Computed properties of PbTiN2 (P4/nmm)

The starting structure is that of SrTiN2 (P4/nmm), with Sr replaced by Pb.

Method
We optimised the atoms and lattice with plane-wave r2SCAN in VASP, keeping the symmetry. We then ran the hybrid B3LYP (VASP) on the result. For comparison we relaxed it with PBEsol (Quantum ESPRESSO).

Computing times, on virtual CPUs of a shared server
Method | k-points | One run
r2SCAN (VASP) | 7×7×4 | not given
r2SCAN (GPAW) | 7×7×4 | 4.6 min on 8 CPUs
PBEsol (Quantum ESPRESSO) | 7×7×4 | not given
rSCAN (VASP) | 7×7×4 | not given
B3LYP (VASP) | 4×4×2 | not given
One run is the wall time to compute the 8-atom cell from scratch, at fixed geometry with those k-points, plus any analysis of its bands, orbitals and charges, which differs between methods.

A machine-learned potential finds that this structure, once disturbed, distorts and gains at least 17 meV per atom. Spin-orbit coupling is left out of the properties listed below, though the crystal holds Pb.

Structure
The crystal is tetragonal (P4/nmm). Its primitive cell in JSON:
{"lattice_angstrom": [[0.0, 0.0, 3.8891], [-3.8891, 0.0, 0.0], [0.0, -7.6263, 0.0]], "species": ["N", "N", "N", "N", "Ti", "Ti", "Pb", "Pb"], "fractional": [[0.0, 0.5, 0.8307], [0.5, 0.0, 0.1693], [0.0, 0.0, 0.5], [0.5, 0.5, 0.5], [0.5, 0.0, 0.4154], [0.0, 0.5, 0.5846], [0.0, 0.5, 0.1476], [0.5, 0.0, 0.8524]]}

Ti has 5 N at 1.88 to 2.05 Å; Pb has 5 N at 2.42 to 2.75 Å.

Properties
Property | r2SCAN | B3LYP | PBEsol
Band gap (eV) | 0.39 | 1.40 | 0.00
Formation energy (eV/atom) | −0.784 | n/a | −0.716
Volume per atom (Å³) | 14.42 | n/a | 14.07

In r2SCAN the gap is indirect; the valence edge is mainly N p and Pb s; the conduction edge is mainly Ti d.

Stability
At 0 K, the machine-learned potential PET-OMAD-S finds it unstable against strain.